Relaxed structures: Ag2CdSnS4

One point defect at a time was put into Ag2CdSnS4: Ag vacancy (site 1 of 2); Ag interstitial. The perfect cell has 32 atoms. Its lattice was held, and the atoms relaxed.

A neutral Ag vacancy (site 1 of 2) in Ag2CdSnS4 (Pm), 32-atom cell, relaxed in r2SCAN (our DFT code):
31
Lattice="-6.7394 0 -7.2494 6.8259 0 -7.3024 6.7826 -8.0478 -0.0265" pbc="T T T"
S -0.669 0 -12.265
Ag 3.683 -4.023 -11.966
S 2.574 -6.036 -10.86
Cd 6.744 -6.049 -10.938
Cd -0.039 -1.998 -10.912
S 2.593 -1.994 -10.849
Sn 10.306 -6.059 -8.66
Sn 3.539 -6.045 -8.659
S 5.925 -2.031 -8.664
Sn -3.244 -2.003 -8.633
Sn 3.523 -1.989 -8.634
S 5.904 -6.186 -8.542
S -0.879 -1.862 -8.516
Ag 6.771 -4.101 -7.41
S 2.661 -4.017 -7.404
S 9.444 -4.03 -7.43
Ag -0.012 -3.947 -7.384
S -4.159 0 -7.394
S 2.68 0 -7.391
S -0.656 0 -5.239
S -0.695 -4.054 -4.991
S 6.087 -3.993 -5.017
Ag 3.603 0 -4.764
Ag 3.64 -4.025 -4.69
Ag -3.001 0 -4.581
Cd 6.68 -6.12 -3.853
Cd -0.103 -1.928 -3.826
S 2.549 -6.054 -3.573
S 2.531 -2.012 -3.584
S 5.881 -6.017 -1.388
Ag -0.021 0 -0.08

A neutral Ag vacancy (site 1 of 2) in Ag2CdSnS4 (Pm), 32-atom cell, relaxed in PBEsol (our DFT code):
31
Lattice="-6.6607 0 -7.0774 6.729 0 -7.1132 6.6949 -8.0547 -0.0179" pbc="T T T"
S -0.692 0 -11.929
Ag 3.559 -4.032 -11.754
S 2.551 -6.046 -10.644
Cd 6.668 -6.048 -10.645
Cd -0.027 -2.006 -10.627
S 2.576 -1.996 -10.647
Sn 10.172 -6.068 -8.424
Sn 3.492 -6.046 -8.419
Sn -3.203 -2.009 -8.401
Sn 3.478 -1.987 -8.406
S 5.894 -2.03 -8.387
S 5.866 -6.204 -8.255
S -0.828 -1.851 -8.238
Ag 6.686 -4.104 -7.221
Ag -0.009 -3.95 -7.203
S 2.578 -4.016 -7.167
S 9.273 -4.039 -7.185
S 2.602 0 -7.165
S -4.133 0 -7.148
S -0.664 0 -5.111
S 5.974 -3.998 -4.862
S -0.72 -4.057 -4.844
Ag 3.525 -4.023 -4.659
Ag 3.511 0 -4.7
Ag -3.041 0 -4.607
Cd 6.598 -6.126 -3.748
Cd -0.097 -1.929 -3.73
S 2.542 -6.058 -3.552
S 2.517 -2.009 -3.549
S 5.86 -6.025 -1.292
Ag -0.009 0 -0.067

A neutral Ag vacancy (site 1 of 2) in Ag2CdSnS4 (Pm), 32-atom cell, relaxed in LDA (CP2K):
31
Lattice="-6.6224 0 -6.9933 6.6927 0 -7.0308 6.6576 -7.9965 -0.0187" pbc="T T T"
S -0.701 0 -11.775
Ag 3.53 -4.009 -11.648
S 2.55 -6.006 -10.52
Cd 6.656 -6.009 -10.486
Cd -0.002 -1.988 -10.468
S 2.589 -1.971 -10.536
Sn 3.478 -6.003 -8.316
Sn 10.115 -6.028 -8.326
Sn -3.179 -1.993 -8.297
Sn 3.457 -1.969 -8.307
S 5.851 -2.014 -8.27
S 5.828 -6.198 -8.107
S -0.829 -1.798 -8.088
Ag 6.658 -4.086 -7.144
S 2.55 -3.984 -7.075
S 9.208 -4.013 -7.094
Ag 0 -3.911 -7.125
S 2.535 0 -7.09
S -4.118 0 -7.045
S -0.627 0 -5.107
S -0.721 -4.038 -4.783
S 5.936 -3.959 -4.801
Ag 3.476 0 -4.691
Ag 3.495 -3.988 -4.636
Ag -3.009 0 -4.632
Cd 6.562 -6.09 -3.706
Cd -0.095 -1.906 -3.688
S 2.553 -6.025 -3.524
S 2.515 -1.99 -3.508
S 5.815 -5.983 -1.258
Ag -0.001 0 -0.054

A neutral Ag interstitial in Ag2CdSnS4 (Pm), 32-atom cell, relaxed in r2SCAN (our DFT code):
33
Lattice="-6.7394 0 -7.2494 6.8259 0 -7.3024 6.7826 -8.0478 -0.0265" pbc="T T T"
Ag 1.15 -2.012 -13.289
S -0.555 -0.088 -12.266
Ag 3.545 -3.847 -12.151
Cd 6.866 -6.033 -11.1
S 2.667 -6.007 -10.929
Cd -0.179 -2.012 -10.675
S 2.475 -2.012 -10.726
S 5.928 -6.18 -8.707
Sn 3.517 -6.045 -8.68
Sn 10.3 -6.026 -8.707
S 5.941 -2.012 -8.663
Sn -3.319 -2.012 -8.622
Sn 3.542 -2.012 -8.573
S -0.943 -2.012 -8.345
Ag 6.716 -4.172 -7.493
S 9.528 -8.024 -7.364
S 9.39 -3.994 -7.434
S -4.175 -0.03 -7.381
S 2.745 -4.048 -7.338
Ag 6.999 -7.991 -7.247
Ag 0.217 -4.081 -7.221
S 5.993 -8.04 -4.984
S -0.79 -4.032 -4.958
S 6.185 -3.935 -5.017
Ag 10.469 -8.009 -4.854
Ag 3.686 -4.063 -4.827
Ag -3.281 -0.177 -4.849
Cd 6.823 -6.039 -3.824
Cd 0.021 -2.012 -3.792
S 2.623 -6.065 -3.653
S 2.627 -2.012 -3.627
S 5.885 -5.891 -1.431
Ag 6.673 -7.899 -0.217

A neutral Ag interstitial in Ag2CdSnS4 (Pm), 32-atom cell, relaxed in PBEsol (our DFT code):
33
Lattice="-6.6607 0 -7.0774 6.729 0 -7.1132 6.6949 -8.0547 -0.0179" pbc="T T T"
Ag 1.111 -2.014 -12.975
S -0.578 -0.09 -11.956
Ag 3.465 -3.883 -11.854
Cd 6.78 -6.042 -10.826
S 2.642 -6.015 -10.717
S 2.445 -2.014 -10.527
Cd -0.173 -2.014 -10.395
Sn 10.16 -6.037 -8.463
S 5.888 -6.177 -8.445
Sn 3.465 -6.045 -8.445
Sn -3.286 -2.014 -8.41
S 5.89 -2.014 -8.406
Sn 3.483 -2.014 -8.349
S -0.907 -2.014 -8.077
Ag 6.638 -4.16 -7.326
S 9.228 -3.992 -7.206
S -4.162 -0.036 -7.17
Ag 6.888 -8.007 -7.074
S 9.357 -8.044 -7.132
Ag 0.193 -4.075 -7.056
S 2.662 -4.038 -7.114
S 6.083 -3.937 -4.878
S 5.892 -8.045 -4.838
S -0.802 -4.037 -4.82
Ag 10.311 -8.029 -4.725
Ag 3.616 -4.054 -4.707
Ag -3.264 -0.144 -4.741
Cd 6.746 -6.04 -3.731
Cd 0.021 -2.014 -3.707
S 2.608 -6.067 -3.622
S 2.598 -2.014 -3.603
S 5.853 -5.905 -1.35
Ag 6.604 -7.922 -0.23

A neutral Ag interstitial in Ag2CdSnS4 (Pm), 32-atom cell, relaxed in LDA (CP2K):
33
Lattice="-6.6224 0 -6.9933 6.6927 0 -7.0308 6.6576 -7.9965 -0.0187" pbc="T T T"
Ag 1.137 -1.999 -12.8
S -0.575 -0.091 -11.809
Ag 3.432 -3.83 -11.742
Cd 6.761 -5.992 -10.697
S 2.651 -5.955 -10.606
S 2.44 -1.999 -10.371
Cd -0.159 -1.999 -10.239
Sn 3.453 -5.986 -8.352
Sn 10.111 -6.009 -8.371
S 5.848 -6.112 -8.334
Sn -3.275 -1.999 -8.318
S 5.836 -1.999 -8.305
Sn 3.464 -1.999 -8.223
S -0.927 -1.999 -7.944
Ag 6.622 -4.107 -7.242
S 9.172 -3.97 -7.142
S -4.143 -0.028 -7.105
S 9.293 -7.99 -7.039
Ag 6.842 -7.943 -7.008
Ag 0.185 -4.051 -6.99
S 2.635 -4.004 -7.02
S 5.841 -7.984 -4.794
S -0.816 -4.011 -4.775
S 6.047 -3.907 -4.816
Ag 10.26 -7.969 -4.674
Ag 3.602 -4.026 -4.655
Ag -3.26 -0.168 -4.711
Cd 6.726 -6.003 -3.685
Cd 0.023 -1.999 -3.672
S 2.615 -6.04 -3.594
S 2.592 -1.999 -3.576
S 5.813 -5.882 -1.322
Ag 6.587 -7.888 -0.23
